Relaxed structures: SrNiSi3

Films of SrNiSi3 with (100) faces were cut to different thicknesses. Each has the bulk's composition, and bare surfaces. The in-plane lattice was held at the bulk's, and all atoms relaxed.

The (100) surface of SrNiSi3 (I4mm), 6.2 Å film, relaxed in r2SCAN:
15
Lattice="9.7751 0 0 0 4.1726 0 0 0 17.1472" pbc="T T F"
Sr 4.92 2.086 6.349
Si 7.374 0 6.468
Si 8.791 2.086 6.464
Si 2.37 0 6.609
Ni 1.386 2.086 6.661
Si 4.022 0 8.574
Ni 6.34 0 8.574
Sr 9.741 0 8.574
Si 2.535 2.086 8.574
Si 7.387 2.086 8.574
Si 2.37 0 10.538
Ni 1.386 2.086 10.486
Si 7.374 0 10.679
Si 8.791 2.086 10.683
Sr 4.92 2.086 10.798

The (100) surface of SrNiSi3 (I4mm), 6.2 Å film, relaxed in PBEsol:
15
Lattice="9.6878 0 0 0 4.1474 0 0 0 17.1472" pbc="T T F"
Sr 4.871 2.074 6.382
Si 7.309 0 6.483
Si 8.737 2.074 6.466
Si 2.341 0 6.586
Ni 1.374 2.074 6.641
Si 3.984 0 8.574
Ni 6.278 0 8.574
Sr 9.656 0 8.574
Si 2.49 2.074 8.574
Si 7.325 2.074 8.574
Ni 1.374 2.074 10.506
Si 2.341 0 10.561
Si 7.309 0 10.665
Si 8.737 2.074 10.681
Sr 4.871 2.074 10.765

The (100) surface of SrNiSi3 (I4mm), 8.3 Å film, relaxed in r2SCAN:
20
Lattice="9.7751 0 0 0 4.1726 0 0 0 19.2208" pbc="T T F"
Sr 4.905 2.086 6.316
Si 7.387 0 6.504
Si 8.807 2.086 6.469
Si 2.403 0 6.622
Ni 1.356 2.086 6.654
Si 3.973 0 8.521
Si 7.368 2.086 8.526
Ni 6.329 0 8.566
Sr 9.767 0 8.628
Si 2.472 2.086 8.565
Sr 4.879 2.086 10.593
Si 2.48 0 10.695
Si 7.359 0 10.655
Ni 1.442 2.086 10.655
Si 8.86 2.086 10.7
Ni 6.243 0 12.567
Si 7.29 2.086 12.599
Si 2.5 2.086 12.717
Si 3.919 0 12.752
Sr 0.018 0 12.904

The (100) surface of SrNiSi3 (I4mm), 8.3 Å film, relaxed in PBEsol:
20
Lattice="9.6878 0 0 0 4.1474 0 0 0 19.2208" pbc="T T F"
Sr 4.858 2.074 6.364
Si 7.317 0 6.518
Si 8.739 2.074 6.479
Si 2.373 0 6.629
Ni 1.346 2.074 6.65
Si 3.953 0 8.529
Si 7.302 2.074 8.54
Ni 6.27 0 8.576
Sr 9.672 0 8.63
Si 2.446 2.074 8.571
Si 7.29 0 10.649
Ni 1.427 2.074 10.645
Sr 4.828 2.074 10.591
Si 2.459 0 10.681
Si 8.797 2.074 10.691
Ni 6.19 0 12.57
Si 7.217 2.074 12.592
Si 3.895 0 12.742
Si 2.473 2.074 12.703
Sr 0.014 0 12.857

The (100) surface of SrNiSi3 (I4mm), 10.4 Å film, relaxed in r2SCAN:
25
Lattice="9.7751 0 0 0 4.1726 0 0 0 21.2944" pbc="T T F"
Sr 4.896 2.086 6.362
Si 7.386 0 6.511
Si 8.791 2.086 6.502
Si 2.388 0 6.639
Ni 1.355 2.086 6.672
Si 3.986 0 8.531
Ni 6.319 0 8.581
Sr 9.767 0 8.615
Si 2.487 2.086 8.578
Si 7.341 2.086 8.573
Si 2.477 0 10.647
Si 7.362 0 10.647
Ni 1.461 2.086 10.647
Sr 4.884 2.086 10.647
Si 8.856 2.086 10.647
Ni 6.319 0 12.713
Sr 9.767 0 12.68
Si 2.487 2.086 12.716
Si 7.341 2.086 12.721
Si 3.986 0 12.763
Ni 1.355 2.086 14.622
Si 2.388 0 14.655
Si 7.386 0 14.784
Si 8.791 2.086 14.792
Sr 4.896 2.086 14.932

The (100) surface of SrNiSi3 (I4mm), 10.4 Å film, relaxed in PBEsol:
25
Lattice="9.6878 0 0 0 4.1474 0 0 0 21.2944" pbc="T T F"
Sr 4.849 2.074 6.415
Si 7.318 0 6.531
Si 8.725 2.074 6.514
Si 2.355 0 6.658
Ni 1.344 2.074 6.678
Si 3.966 0 8.547
Ni 6.261 0 8.594
Sr 9.669 0 8.626
Si 2.463 2.074 8.591
Si 7.276 2.074 8.581
Si 2.452 0 10.647
Si 7.295 0 10.647
Ni 1.441 2.074 10.647
Sr 4.836 2.074 10.647
Si 8.795 2.074 10.647
Si 3.966 0 12.747
Ni 6.261 0 12.701
Sr 9.669 0 12.669
Si 2.463 2.074 12.703
Si 7.276 2.074 12.713
Si 2.355 0 14.636
Ni 1.344 2.074 14.617
Si 7.318 0 14.764
Si 8.725 2.074 14.78
Sr 4.849 2.074 14.88

The (100) surface of SrNiSi3 (I4mm), 12.4 Å film, relaxed in r2SCAN:
30
Lattice="9.7751 0 0 0 4.1726 0 0 0 23.368" pbc="T T F"
Sr 4.907 2.086 6.333
Si 7.398 0 6.498
Si 8.795 2.086 6.484
Si 2.389 0 6.649
Ni 1.35 2.086 6.674
Si 3.99 0 8.513
Si 7.339 2.086 8.545
Ni 6.317 0 8.561
Sr 9.756 0 8.623
Si 2.479 2.086 8.574
Sr 4.889 2.086 10.622
Si 2.464 0 10.697
Si 7.345 0 10.651
Ni 1.44 2.086 10.652
Si 8.847 2.086 10.651
Sr 0.001 0 12.746
Si 3.959 0 12.717
Ni 6.328 0 12.716
Si 2.458 2.086 12.717
Si 7.352 2.086 12.671
Sr 4.869 2.086 14.745
Si 2.451 0 14.823
Si 7.366 0 14.794
Ni 1.429 2.086 14.807
Si 8.878 2.086 14.855
Ni 6.238 0 16.694
Si 7.277 2.086 16.719
Si 3.908 0 16.884
Si 2.51 2.086 16.87
Sr 0.019 0 17.035

The (100) surface of SrNiSi3 (I4mm), 12.4 Å film, relaxed in PBEsol:
30
Lattice="9.6878 0 0 0 4.1474 0 0 0 23.368" pbc="T T F"
Sr 4.856 2.074 6.396
Si 7.33 0 6.528
Si 8.731 2.074 6.499
Si 2.357 0 6.667
Ni 1.339 2.074 6.685
Si 3.965 0 8.539
Ni 6.259 0 8.583
Sr 9.661 0 8.639
Si 2.452 2.074 8.595
Si 7.276 2.074 8.564
Sr 4.84 2.074 10.634
Si 2.441 0 10.693
Si 7.278 0 10.658
Ni 1.423 2.074 10.656
Si 8.785 2.074 10.654
Si 3.942 0 12.714
Ni 6.267 0 12.712
Sr 9.684 0 12.734
Si 2.434 2.074 12.71
Si 7.285 2.074 12.675
Sr 4.817 2.074 14.729
Si 2.432 0 14.804
Si 7.296 0 14.773
Ni 1.415 2.074 14.785
Si 8.809 2.074 14.829
Ni 6.183 0 16.683
Si 7.201 2.074 16.701
Si 2.486 2.074 16.84
Si 3.887 0 16.869
Sr 0.012 0 16.972
